Relaxed structures: CrSb2

In CrSb2, every Cr atom was replaced by Mo or W. Each began in the structure of CrSb2, and the atoms and the lattice relaxed within its symmetry.

CrSb2 (Pnn2), spin-polarized, relaxed in PBEsol (GPAW):
{"group": "Pnn2", "cell": {"a": 5.937, "b": 6.79, "c": 3.245}, "sites": [["Cr", "2a", 0, 0, 0.9977], ["Sb", "4c", 0.1829, 0.3619, 0.0012]]}

MoSb2 (Pnnm), unstable to distortion according to a learned potential, relaxed in PBEsol (GPAW):
{"group": "Pnnm", "cell": {"a": 6.306, "b": 6.852, "c": 3.166}, "sites": [["Mo", "2b", 0, 0, 0.5], ["Sb", "4g", 0.1902, 0.3599, 0.5]]}

WSb2 (Pnnm), unstable to distortion according to a learned potential, relaxed in PBEsol (GPAW):
{"group": "Pnnm", "cell": {"a": 6.432, "b": 6.974, "c": 3.0}, "sites": [["Sb", "4g", 0.1758, 0.3578, 0.5], ["W", "2b", 0, 0, 0.5]]}

MoSb2 (Pnnm), held on the lattice of CrSb2, relaxed in PBEsol (GPAW):
{"group": "Pnnm", "cell": {"a": 5.937, "b": 6.79, "c": 3.245}, "sites": [["Mo", "2b", 0, 0, 0.5], ["Sb", "4g", 0.1901, 0.3548, 0.5]]}
